Crystal record: Sr2ZrPbO6 (Fm-3m)

Sr2ZrPbO6 was derived from Sr2ZrSnO6 (Fm-3m) by replacing Sn by Pb.

PBEsol: plane-wave DFT (our DFT code), gave the structure
HSE06@PBE: hybrid DFT (GPAW), at the PBEsol geometry
MACE-MPA-0: machine-learned potential, relaxed for itself

Computing times, on virtual CPUs of a shared Intel Xeon (Granite Rapids) server
Method | k-points | One run
PBEsol (our DFT code) | 6×6×6 | 11 s on 1 CPU
r2SCAN (our DFT code) | 6×6×6 | 23 s on 1 CPU
HSE06@PBE (GPAW) | 3×3×3 | not given
MACE-MPA-0 | n/a | under 1 s on 1 CPU
One run is the wall time to compute the 10-atom cell from scratch, at fixed geometry with those k-points, plus any analysis of its bands, orbitals and charges, which differs between methods.

A machine-learned potential finds that this structure, once disturbed, distorts and gains at least 66 meV per atom. The HSE06@PBE k-mesh misses a band edge, which was reached by a step of 0.51 eV along the PBEsol bands. Spin-orbit coupling is left out of the properties listed below, though the crystal holds Pb.

The crystal is cubic (Fm-3m). Its primitive cell in extended XYZ format, in Å:
10
Lattice="0 4.1722 4.1722 4.1722 0 4.1722 4.1722 4.1722 0" pbc="T T T"
O 2.121 4.172 4.172
O 6.223 4.172 4.172
O 4.172 2.121 4.172
O 4.172 6.223 4.172
O 4.172 4.172 2.121
O 4.172 4.172 6.223
Sr 2.086 2.086 2.086
Sr 6.258 6.258 6.258
Zr 4.172 4.172 4.172
Pb 0 0 0

At 0 K, PBEsol finds it unstable, with imaginary vibration at the zone centre (down to 191i cm⁻¹).

Property | PBEsol | HSE06@PBE | MACE-MPA-0
Band gap (eV) | 2.72 | 4.47 | n/a
Formation energy (eV/atom) | −2.509 | n/a | −2.565
Volume per atom (Å³) | 14.53 | n/a | 15.20
Bulk modulus (GPa) | 146 | n/a | 138
Harmonic-mean electron mass (m_e) | 0.379 | n/a | n/a

In PBEsol the gap is indirect; the valence edge is mainly O p; the conduction edge is mainly Pb s, O p and Zr d.